Tetragonal Ba2SnBi5 from first principles

This crystal was modelled from Ba2AlBi5 (I4mm) by replacing Al by Sn.

Method
PBEsol: plane-wave DFT, gave the structure
HSE06: hybrid DFT, relaxed for itself
PET-OMat-S: machine-learned potential, relaxed for itself
r2SCAN: meta-GGA DFT, relaxed for itself

Computing times, on virtual CPUs of a shared Intel Xeon server
Method | k-points | One run
PBEsol | 8×8×8 | 3.9 min on 1 CPU
r2SCAN | 8×8×8 | 2.9 min on 2 CPUs
HSE06 | 7×7×7 | 2.6 min on 16 CPUs
HISS | 7×7×7 | 2.4 min on 16 CPUs
PET-OMat-S | n/a | under 1 s on 1 CPU
One run is the wall time to compute the 8-atom cell from scratch, at fixed geometry with those k-points, plus any analysis of its bands, orbitals and charges, which differs between methods.

A machine-learned potential finds that this structure, once disturbed, distorts and gains at least 15 meV per atom. HSE06 tends to make a metal's bands too wide and its moments too large, so a GGA is often nearer to measurement. The density of states is a broadened average over interpolated bands, and can be 20% or more from the value at the Fermi level itself.

Structure
The crystal is tetragonal, I4mm (No. 107), with a = 7.111 Å, c = 10.336 Å. Its sites are Sn 2a (0, 0, 0.9231); Ba 4b (0, 1/2, 0.4915); Bi 2a (0, 0, 0.4961), 8c (0.244, 0.244, 0.2408).

Properties
Property | Method and value
Formation energy (eV/atom) | PBEsol gives −0.530, HSE06 gives −0.504, PET-OMat-S gives −0.420, r2SCAN gives −0.525
Volume per atom (Å³) | PBEsol gives 32.67, HSE06 gives 34.18, PET-OMat-S gives 35.38, r2SCAN gives 34.86
Bulk modulus (GPa) | PBEsol gives 37, PET-OMat-S gives 28, r2SCAN gives 35
Density of states at E_F (states/eV per atom) | PBEsol gives 0.46, HSE06 gives 0.39, r2SCAN gives 0.43
Shear modulus (GPa) | PBEsol gives 18, PET-OMat-S gives 4, r2SCAN gives 14
Debye temperature from elasticity (K) | PBEsol gives 145, PET-OMat-S gives 75, r2SCAN gives 132

It has no band gap in PBEsol, and the states at the Fermi level are mainly Bi p. It has none in HSE06 or HISS either.

Stability
At 0 K, PBEsol finds no imaginary vibration at the zone centre, though PET-OMat-S finds it unstable, with imaginary vibration in a supercell of 64 atoms (down to 39i cm⁻¹).